Relaxed structures: Be2Al3GaO8

One point defect at a time was put into Be2Al3GaO8: O vacancy (site 5 of 8); O vacancy (site 6 of 8); Al vacancy (site 1 of 3). The perfect cell has 42 atoms. Its lattice was held, and the atoms relaxed.

A neutral O vacancy (site 5 of 8) in Be2Al3GaO8 (Pm), 42-atom cell, relaxed in PBE:
41
Lattice="-7.6292 0 -0.0327 3.7239 0 -6.6716 0 -8.9268 0" pbc="T T T"
O -1.513 -8.18 -6.644
O -1.513 -5.21 -6.644
O -1.436 -2.232 -6.621
Ga -1.347 -6.695 -5.57
Ga -1.368 -3.724 -5.575
Ga -1.368 -0.739 -5.575
Be 1.519 -6.695 -5.159
Be 1.53 -3.721 -5.17
Be 1.53 -0.743 -5.17
O 2.274 -8.187 -4.826
O 2.274 -5.203 -4.826
O 2.274 -2.232 -4.826
O -2.918 -6.695 -4.485
O -2.914 -3.72 -4.474
O -2.914 -0.743 -4.474
O 0.053 -6.695 -4.382
O 0.044 -3.719 -4.405
O 0.044 -0.745 -4.405
Al -3.822 -8.179 -4.032
Al -3.822 -5.212 -4.032
Al -3.821 -2.232 -4.028
Al -0.128 -3.735 -2.641
Al -0.128 -0.728 -2.641
Al 0.106 -6.695 -2.549
O -3.924 -8.185 -2.254
O -3.924 -5.205 -2.254
O -3.894 -2.232 -2.26
O -1.028 -8.174 -2.141
O -1.028 -5.216 -2.141
O -1.034 -2.232 -2.148
O -6.163 -3.66 -1.951
O -6.163 -0.803 -1.951
Be -5.385 -8.374 -1.578
Be -5.385 -5.016 -1.578
Be -5.412 -2.232 -1.589
Al -2.526 -8.175 -1.126
Al -2.526 -5.215 -1.126
Al -2.54 -2.232 -1.112
O -2.529 -6.695 -0.157
O -2.511 -3.726 -0.164
O -2.511 -0.738 -0.164

A neutral O vacancy (site 6 of 8) in Be2Al3GaO8 (Pm), 42-atom cell, relaxed in PBE:
41
Lattice="-7.6292 0 -0.0327 3.7239 0 -6.6716 0 -8.9268 0" pbc="T T T"
O -1.445 -8.183 -6.628
O -1.426 -5.21 -6.634
O -1.426 -2.229 -6.634
Ga -1.36 -6.697 -5.584
Ga -1.364 -3.72 -5.589
Ga -1.36 -0.742 -5.584
Be 1.53 -3.72 -5.16
Be 1.537 -6.702 -5.145
Be 1.537 -0.737 -5.145
O 2.274 -8.183 -4.794
O 2.266 -5.21 -4.807
O 2.266 -2.229 -4.807
O -2.912 -6.693 -4.49
O -2.917 -3.72 -4.493
O -2.912 -0.746 -4.49
O 0.036 -6.706 -4.388
O 0.04 -3.72 -4.406
O 0.036 -0.733 -4.388
Al -3.808 -8.183 -4.025
Al -3.819 -5.207 -4.027
Al -3.819 -2.232 -4.027
Al -0.15 -6.756 -2.613
Al -0.119 -3.72 -2.643
Al -0.15 -0.683 -2.613
O -3.86 -8.183 -2.257
O -3.902 -5.212 -2.262
O -3.902 -2.227 -2.262
O -1.038 -5.216 -2.151
O -1.038 -2.223 -2.151
O -6.176 -6.709 -1.937
O -6.168 -3.72 -1.94
O -6.176 -0.73 -1.937
Be -5.418 -8.183 -1.587
Be -5.429 -5.207 -1.597
Be -5.429 -2.232 -1.597
Al -2.467 -8.183 -1.149
Al -2.547 -5.212 -1.113
Al -2.547 -2.227 -1.113
O -2.461 -6.707 -0.161
O -2.49 -3.72 -0.161
O -2.461 -0.732 -0.161

A neutral Al vacancy (site 1 of 3) in Be2Al3GaO8 (Pm), 42-atom cell, spin-polarized, relaxed in PBE:
41
Lattice="-7.6292 0 -0.0327 3.7239 0 -6.6716 0 -8.9268 0" pbc="T T T"
O -1.51 -8.176 -6.612
O -1.51 -5.214 -6.612
O -1.495 -2.232 -6.621
Ga -1.386 -3.716 -5.58
Ga -1.386 -0.747 -5.58
Ga -1.343 -6.695 -5.545
Be 1.582 -6.695 -5.197
Be 1.518 -3.711 -5.178
Be 1.518 -0.752 -5.178
O 2.285 -8.185 -4.819
O 2.285 -5.205 -4.819
O 2.247 -2.232 -4.794
O -2.92 -6.695 -4.489
O -2.939 -3.713 -4.492
O -2.939 -0.751 -4.492
O 0.13 -6.695 -4.415
O 0.039 -3.768 -4.417
O 0.039 -0.695 -4.417
Al -3.797 -8.181 -4.009
Al -3.797 -5.209 -4.009
Al -3.834 -2.232 -4.014
Al -0.116 -3.775 -2.633
Al -0.116 -0.689 -2.633
O -3.917 -8.184 -2.242
O -3.917 -5.206 -2.242
O -3.877 -2.232 -2.248
O -0.978 -2.232 -2.155
O -1.123 -8.323 -2.117
O -1.123 -5.067 -2.117
O -5.91 -6.695 -2.02
O -6.132 -3.705 -1.967
O -6.132 -0.759 -1.967
Be -5.407 -8.268 -1.582
Be -5.407 -5.122 -1.582
Be -5.409 -2.232 -1.594
Al -2.515 -8.183 -1.109
Al -2.515 -5.207 -1.109
Al -2.481 -2.232 -1.135
O -2.521 -6.695 -0.146
O -2.543 -3.705 -0.134
O -2.543 -0.758 -0.134
